Computed properties of CaFe2SiP (I4mm)

The starting structure is a calculated one, made by putting other elements into a structure from the Materials Project or the Crystallography Open Database and relaxing it with the learned potential PET-OMat.

The geometry is from PBEsol (our DFT code, 420 eV cutoff) under symmetry constraints. Single-point runs followed with the hybrid HSE06 (our DFT code). Values from the machine-learned potential PET-OMat-S follow a separate relaxation.

Computing times, on virtual CPUs of a shared AMD EPYC server
Method | k-points | One run
PBEsol (our DFT code) | 11×11×11 | 51 s on 1 CPU
r2SCAN (VASP) | 11×11×11 | not given
MGGAC (VASP) | 11×11×11 | not given
HSE06 (our DFT code) | 10×10×10 | 1.7 min on 8 CPUs
PET-OMat-S | n/a | under 1 s on 1 CPU
PBEsol+DMFT (w2dynamics) | 10×10×10 | not given
One run is the wall time to compute the 5-atom cell from scratch, at fixed geometry with those k-points, plus any analysis of its bands, orbitals and charges, which differs between methods. DMFT's k-points and times are for primitive cells, which can have fewer atoms, and one run covers its bands and all the iterations of its loop.

The properties listed below are for a state with no moment on Fe. The formation energy's elemental references include orthorhombic P. HSE06 tends to make a metal's bands too wide and its moments too large, so a GGA is often nearer to measurement. The density of states is a broadened average over interpolated bands, and can be 20% or more from the value at the Fermi level itself.

The crystal is tetragonal (I4mm). Its primitive cell in JSON:
{"lattice_angstrom": [[0.0, -3.8519, 0.0], [-3.8519, 0.0, 0.0], [1.926, 1.926, -4.7911]], "species": ["Si", "P", "Ca", "Fe", "Fe"], "fractional": [[0.6358, 0.6358, 0.2717], [0.3635, 0.3635, 0.7269], [0.0002, 0.0002, 0.0004], [0.2556, 0.7556, 0.5112], [0.7556, 0.2556, 0.5112]]}

At 0 K, PBEsol finds no imaginary vibration at the zone centre.

Property | PBEsol | HSE06 | PET-OMat-S
Formation energy (eV/atom) | −0.761 | n/a | −0.673
Volume per atom (Å³) | 14.22 | n/a | 14.73
Bulk modulus (GPa) | 121 | n/a | 99
Density of states at E_F (states/eV per atom) | 0.81 | 0.55 | n/a
Shear modulus (GPa) | 89 | n/a | 80
Debye temperature from elasticity (K) | 577 | n/a | 550
Highest phonon at Γ (cm⁻¹) | 424 | n/a | 414

It has no band gap in PBEsol, and the states at the Fermi level are mainly Fe d. It has none in HSE06 either. The hybrid HSE06 in the program VASP has no result, as it failed a test of convergence. Dynamical mean-field theory (PBEsol+DMFT in w2dynamics; U = 6.6 eV and J = 0.82 eV on Fe d; a static U of 2 eV on P p) describes the paramagnet at 600 K. Such results depend on U and J, and some true Mott insulators stay metals. The paramagnet is a Fermi liquid. It has a mass enhancement of 1.4 and no large unscreened d moment.